Crystal record: TaW2B6 (R-3m)

TaW2B6 was built from TaB2 (P6/mmm) by replacing 66.7% of the Ta by W in an ordered pattern.

We optimised the atoms and lattice with plane-wave r2SCAN in VASP, keeping the symmetry. We then ran the hybrid HSE06 (VASP) on the result. For comparison we relaxed it with PBEsol (VASP).

Computing times, on virtual CPUs of a shared Intel Xeon server
Method | k-points | One run
r2SCAN (VASP) | 7×7×7 | 3 min on 1 CPU
PBEsol (VASP) | 7×7×7 | 65 s on 1 CPU
MS-PBEl (VASP) | 7×7×7 | 2.6 min on 1 CPU
HSE06 (VASP) | 8×8×8 | 28 min on 16 CPUs
RPA@r2SCAN (VASP) | n/a | 58 min on 8 CPUs
One run is the wall time to compute the 9-atom cell from scratch, at fixed geometry with those k-points, plus any analysis of its bands, orbitals and charges, which differs between methods. HSE06 (VASP) takes its exact exchange from every second k-point along each axis. The RPA's time for a cell covers about twenty starts of its program, on the primitive cell and several k-meshes, which count as one run.

r2SCAN: This metal's shear constants change too much with the k-mesh or smearing to give. HSE06 tends to make a metal's bands too wide and its moments too large, so a GGA is often nearer to measurement. The density of states is a broadened average over interpolated bands, and can be 20% or more from the value at the Fermi level itself.

{"space_group": "R-3m (No. 166, hexagonal axes)", "abc_angstrom": [5.297, 5.297, 9.93], "angles": [90, 90, 120], "sites": [["B", "18f", 0, 0.3284, 0], ["W", "6c", 0, 0, 0.1822], ["Ta", "3b", 0, 0, 0.5]]}

Property | r2SCAN | HSE06 | PBEsol
Formation energy (eV/atom) | −0.263 | n/a | −0.333
Volume per atom (Å³) | 8.93 | n/a | 8.85
Bulk modulus (GPa) | 317 | n/a | 324
Density of states within 0.4 eV of E_F (states/eV per atom) | 0.31 | 0.25 | 0.33
Shear modulus (GPa) | n/a | n/a | 151
Debye temperature from elasticity (K) | n/a | n/a | 552

It has no band gap in r2SCAN, and the states at the Fermi level are mainly W d and Ta d. It has none in HSE06 either. The machine-learned potential MACE-MPA-0 disagrees on the bulk modulus, giving 221 GPa.

At 0 K, PBEsol finds no imaginary vibration at the zone centre, though the machine-learned potential MACE-MPA-0 finds it unstable, with imaginary vibration at the zone centre (down to 75i cm⁻¹). Its r2SCAN energy of mixing from TaB2 and WB2 in the P6/mmm structure is −19 meV/atom. The RPA's numerical error is about 5 meV per atom in a crystal with a clear gap and 15 in one without, or at times three times that, so it doesn't resolve smaller differences. Between two structures, the frozen 4f shell of Ta or W can add up to 5 meV per atom for each 1% by which their volumes differ. In RPA@r2SCAN (VASP), at the r2SCAN geometry, this crystal's formation energy from the elements is −0.267 eV/atom, and its energy of mixing from TaB2 and WB2 in the P6/mmm structure is −16.1 meV/atom.